Ca4In2Mn2O11 (P4/mmm)

This crystal was derived from Ca4Al2Mn2O11 (P4/mmm) by replacing Al by In.

How was it computed?
PBE: plane-wave DFT, gave the structure
PET-OMat-S: machine-learned potential, relaxed for itself

Computing times, on virtual CPUs of a shared Intel Xeon (Granite Rapids) server
Method | k-points | One run
PBE | 6×6×4 | 1.9 min on 2 CPUs
r2SCAN | 6×6×4 | 2.1 min on 4 CPUs
HSEsol | 3×3×2 | 3.2 min on 4 CPUs
PET-OMat-S | n/a | under 1 s on 1 CPU
One run is the wall time to compute the 19-atom cell from scratch, at fixed geometry with those k-points, plus any analysis of its bands, orbitals and charges, which differs between methods.

A machine-learned potential finds that this structure, once disturbed, distorts and gains at least 121 meV per atom. The density of states is a broadened average over interpolated bands, and can be 20% or more from the value at the Fermi level itself. PBE often misses the gap of magnetic compounds like this one. The formation energy's elemental references include antiferromagnetic fcc Mn. Bulk Ca4In2Mn2O11 was computed with parallel spins. At its relaxed geometry under PBE, one antiparallel start ends about 40 meV per magnetic atom lower, so the moment, gap and stability given are not the ground state's.

What does the calculation predict?
Property | PBE | PET-OMat-S
Formation energy (eV/atom) | −1.986 | n/a
Spin moment per atom (μB) | 0.32 | n/a
Volume per atom (Å³) | 12.63 | 12.85
Density of states within 0.4 eV of E_F (states/eV per atom) | 0.11 | n/a

It has no band gap in PBE, and the states at the Fermi level are mainly Mn d and O p.

What is known of its stability?
At 0 K, PET-OMat-S finds it unstable against strain.

Where are the atoms?
The crystal is tetragonal, P4/mmm (No. 123), with a = 5.626 Å, c = 7.580 Å. Its sites are O 1a (0, 0, 0), 1d (1/2, 1/2, 1/2), 1c (1/2, 1/2, 0), 8r (0.261, 0.261, 0.274); In 2g (0, 0, 0.262); Ca 2e (0, 1/2, 1/2), 2f (0, 1/2, 0); Mn 2h (1/2, 1/2, 0.264).